Relaxed structures: MoCo3NiSi7

In MoCo3NiSi7, every Co atom was replaced by Ti, Ru, W or Pt. Each began in the structure of MoCo3NiSi7, and the atoms and the lattice relaxed within its symmetry.

MoCo3NiSi7 (Pmm2), relaxed in PBEsol (VASP):
{"group": "Pmm2", "cell": {"a": 3.744, "b": 7.677, "c": 5.427}, "sites": [["Co", "1d", 0.5, 0.5, 0.5055], ["Co", "2g", 0, 0.2485, 0.0007], ["Mo", "1a", 0, 0, 0.7504], ["Ni", "1c", 0.5, 0, 0.4898], ["Si", "1a", 0, 0, 0.2421], ["Si", "1b", 0, 0.5, 0.2492], ["Si", "1b", 0, 0.5, 0.7591], ["Si", "2h", 0.5, 0.257, 0.7478], ["Si", "2h", 0.5, 0.2616, 0.2534]]}

MoCo3NiSi7 (Pmm2), relaxed in optPBE-vdW (VASP):
{"group": "Pmm2", "cell": {"a": 3.791, "b": 7.792, "c": 5.502}, "sites": [["Co", "1d", 0.5, 0.5, 0.5063], ["Co", "2g", 0, 0.2485, 0.0008], ["Mo", "1a", 0, 0, 0.7507], ["Ni", "1c", 0.5, 0, 0.4885], ["Si", "1a", 0, 0, 0.2417], ["Si", "1b", 0, 0.5, 0.2487], ["Si", "1b", 0, 0.5, 0.7604], ["Si", "2h", 0.5, 0.2561, 0.7472], ["Si", "2h", 0.5, 0.2625, 0.2539]]}

MoTi3NiSi7 (Pmm2), unstable to distortion according to a learned potential, relaxed in PBEsol (VASP):
{"group": "Pmm2", "cell": {"a": 2.779, "b": 9.586, "c": 6.66}, "sites": [["Mo", "1a", 0, 0, 0.7527], ["Ni", "1c", 0.5, 0, 0.4167], ["Si", "1a", 0, 0, 0.1379], ["Si", "1b", 0, 0.5, 0.0159], ["Si", "1b", 0, 0.5, 0.366], ["Si", "2h", 0.5, 0.2138, 0.6142], ["Si", "2h", 0.5, 0.2276, 0.2586], ["Ti", "1d", 0.5, 0.5, 0.6938], ["Ti", "2g", 0, 0.248, 0.9357]]}

MoTi3NiSi7 (Pmm2), unstable to distortion according to a learned potential, relaxed in optPBE-vdW (VASP):
{"group": "Pmm2", "cell": {"a": 2.848, "b": 9.803, "c": 6.695}, "sites": [["Mo", "1a", 0, 0, 0.7575], ["Ni", "1c", 0.5, 0, 0.4192], ["Si", "1a", 0, 0, 0.1419], ["Si", "1b", 0, 0.5, 0.3489], ["Si", "1b", 0, 0.5, 0.9992], ["Si", "2h", 0.5, 0.2112, 0.6207], ["Si", "2h", 0.5, 0.2269, 0.2651], ["Ti", "1d", 0.5, 0.5, 0.6789], ["Ti", "2g", 0, 0.2484, 0.9415]]}

MoRu3NiSi7 (Pmm2), unstable to distortion according to a learned potential, relaxed in PBEsol (VASP):
{"group": "Pmm2", "cell": {"a": 3.736, "b": 8.089, "c": 5.822}, "sites": [["Mo", "1a", 0, 0, 0.7452], ["Ni", "1c", 0.5, 0, 0.4901], ["Ru", "1d", 0.5, 0.5, 0.5044], ["Ru", "2g", 0, 0.2417, 0.0011], ["Si", "1a", 0, 0, 0.2574], ["Si", "1b", 0, 0.5, 0.2315], ["Si", "1b", 0, 0.5, 0.7816], ["Si", "2h", 0.5, 0.246, 0.7245], ["Si", "2h", 0.5, 0.2491, 0.2693]]}

MoRu3NiSi7 (Pmm2), unstable to distortion according to a learned potential, relaxed in optPBE-vdW (VASP):
{"group": "Pmm2", "cell": {"a": 3.804, "b": 8.228, "c": 5.855}, "sites": [["Mo", "1a", 0, 0, 0.7451], ["Ni", "1c", 0.5, 0, 0.4887], ["Ru", "1d", 0.5, 0.5, 0.5062], ["Ru", "2g", 0, 0.2419, 0.0009], ["Si", "1a", 0, 0, 0.2562], ["Si", "1b", 0, 0.5, 0.2327], ["Si", "1b", 0, 0.5, 0.7834], ["Si", "2h", 0.5, 0.2442, 0.7239], ["Si", "2h", 0.5, 0.2502, 0.2691]]}

MoW3NiSi7 (Pmm2), relaxed in PBEsol (VASP):
{"group": "Pmm2", "cell": {"a": 3.254, "b": 8.382, "c": 6.606}, "sites": [["Mo", "1a", 0, 0, 0.7708], ["Ni", "1c", 0.5, 0, 0.4934], ["Si", "1a", 0, 0, 0.2507], ["Si", "1b", 0, 0.5, 0.2049], ["Si", "1b", 0, 0.5, 0.7924], ["Si", "2h", 0.5, 0.239, 0.2953], ["Si", "2h", 0.5, 0.2483, 0.7021], ["W", "1d", 0.5, 0.5, 0.4912], ["W", "2g", 0, 0.236, 0.0009]]}

MoW3NiSi7 (Pmm2), relaxed in optPBE-vdW (VASP):
{"group": "Pmm2", "cell": {"a": 3.393, "b": 8.446, "c": 6.609}, "sites": [["Mo", "1a", 0, 0, 0.7653], ["Ni", "1c", 0.5, 0, 0.4945], ["Si", "1a", 0, 0, 0.2576], ["Si", "1b", 0, 0.5, 0.2074], ["Si", "1b", 0, 0.5, 0.7887], ["Si", "2h", 0.5, 0.2363, 0.2921], ["Si", "2h", 0.5, 0.2487, 0.7069], ["W", "1d", 0.5, 0.5, 0.4882], ["W", "2g", 0, 0.2354, 0.0002]]}

MoPt3NiSi7 (Pmm2), relaxed in PBEsol (VASP):
{"group": "Pmm2", "cell": {"a": 3.919, "b": 8.258, "c": 5.725}, "sites": [["Mo", "1a", 0, 0, 0.732], ["Ni", "1c", 0.5, 0, 0.4691], ["Pt", "1d", 0.5, 0.5, 0.5179], ["Pt", "2g", 0, 0.2526, 0.0068], ["Si", "1a", 0, 0, 0.2505], ["Si", "1b", 0, 0.5, 0.2489], ["Si", "1b", 0, 0.5, 0.774], ["Si", "2h", 0.5, 0.2257, 0.7289], ["Si", "2h", 0.5, 0.2492, 0.2681]]}

MoPt3NiSi7 (Pmm2), relaxed in optPBE-vdW (VASP):
{"group": "Pmm2", "cell": {"a": 3.976, "b": 8.429, "c": 5.783}, "sites": [["Mo", "1a", 0, 0, 0.7326], ["Ni", "1c", 0.5, 0, 0.467], ["Pt", "1d", 0.5, 0.5, 0.5209], ["Pt", "2g", 0, 0.2532, 0.0064], ["Si", "1a", 0, 0, 0.2476], ["Si", "1b", 0, 0.5, 0.2494], ["Si", "1b", 0, 0.5, 0.7769], ["Si", "2h", 0.5, 0.2234, 0.7274], ["Si", "2h", 0.5, 0.2502, 0.269]]}

MoTi3NiSi7 (Pmm2), held on the lattice of MoCo3NiSi7, relaxed in r2SCAN (VASP):
{"group": "Pmm2", "cell": {"a": 3.745, "b": 7.686, "c": 5.437}, "sites": [["Mo", "1a", 0, 0, 0.7539], ["Ni", "1c", 0.5, 0, 0.474], ["Si", "1a", 0, 0, 0.2333], ["Si", "1b", 0, 0.5, 0.2876], ["Si", "1b", 0, 0.5, 0.7283], ["Si", "2h", 0.5, 0.2216, 0.7265], ["Si", "2h", 0.5, 0.239, 0.2774], ["Ti", "1d", 0.5, 0.5, 0.5215], ["Ti", "2g", 0, 0.2765, 0.9968]]}

MoTi3NiSi7 (Pmm2), held on the lattice of MoCo3NiSi7, relaxed in PBEsol (VASP):
{"group": "Pmm2", "cell": {"a": 3.744, "b": 7.677, "c": 5.427}, "sites": [["Mo", "1a", 0, 0, 0.7525], ["Ni", "1c", 0.5, 0, 0.4726], ["Si", "1a", 0, 0, 0.2323], ["Si", "1b", 0, 0.5, 0.2864], ["Si", "1b", 0, 0.5, 0.7303], ["Si", "2h", 0.5, 0.2213, 0.7285], ["Si", "2h", 0.5, 0.241, 0.2763], ["Ti", "1d", 0.5, 0.5, 0.5237], ["Ti", "2g", 0, 0.2757, 0.9963]]}

MoTi3NiSi7 (Pmm2), held on the lattice of MoCo3NiSi7, relaxed in optPBE-vdW (VASP):
{"group": "Pmm2", "cell": {"a": 3.791, "b": 7.793, "c": 5.502}, "sites": [["Mo", "1a", 0, 0, 0.7521], ["Ni", "1c", 0.5, 0, 0.4692], ["Si", "1a", 0, 0, 0.2304], ["Si", "1b", 0, 0.5, 0.2876], ["Si", "1b", 0, 0.5, 0.733], ["Si", "2h", 0.5, 0.2196, 0.7267], ["Si", "2h", 0.5, 0.2424, 0.2777], ["Ti", "1d", 0.5, 0.5, 0.527], ["Ti", "2g", 0, 0.2748, 0.996]]}
